Computed properties of Cs2PbZn2O4 (C2/m)

Cs2PbZn2O4 was modelled from Cs2PbZn2S4 (C2/m) by replacing S by O.

Method
We optimised the atoms and lattice with plane-wave PBEsol in our DFT code, keeping the symmetry. We then ran the hybrid HSE06 (VASP) on the result. For comparison we relaxed it with the machine-learned potential MACE-MPA-0+D3(BJ).

Computing times, on virtual CPUs of a shared AMD EPYC server
Method | k-points | One run
PBEsol (our DFT code) | 7×4×7 | 51 s on 1 CPU
r2SCAN (our DFT code) | 7×4×7 | 38 s on 1 CPU
TASK (VASP) | 7×4×7 | not given
M11 (VASP) | 4×2×4 | not given
HSE06 (VASP) | 4×2×4 | not given
MACE-MPA-0+D3(BJ) | n/a | under 1 s on 1 CPU
One run is the wall time to compute the 9-atom cell from scratch, at fixed geometry with those k-points, plus any analysis of its bands, orbitals and charges, which differs between methods.

A machine-learned potential finds that this structure, once disturbed, distorts and gains at least 45 meV per atom. Spin-orbit coupling is left out of the properties listed below, though the crystal holds Pb.

Structure
The crystal is monoclinic (C2/m). Its primitive cell in POSCAR format:
Cs2PbZn2O4
1.0
0 3.5817 0
-2.348 0 6.5102
7.0646 -1.7908 0.1092
O Zn Cs Pb
4 2 2 1
Direct
0.2066 0.1266 0.4133
0.7934 0.8734 0.5867
0.4595 0.2195 0.9191
0.5405 0.7805 0.0809
0.3271 0.0224 0.6541
0.6729 0.9776 0.3459
0.13 0.5388 0.2601
0.87 0.4612 0.7399
0 0 0

Stability
At 0 K, PBEsol finds almost no stiffness against one strain.

Properties
Property | PBEsol | HSE06 | MACE-MPA-0+D3(BJ)
Band gap (eV) | 1.65 | 2.73 | n/a
Formation energy (eV/atom) | −1.252 | n/a | −1.377
Volume per atom (Å³) | 18.41 | n/a | 19.52
Harmonic-mean electron mass (m_e) | 0.849 | n/a | n/a

In PBEsol the gap is indirect; the valence edge is mainly O p; the conduction edge is mainly Pb p and O p. M11 typically makes a semiconductor's gap 4.2 eV too wide. The hybrid M11 in the program VASP disagrees on the band gap, giving 7.87 eV.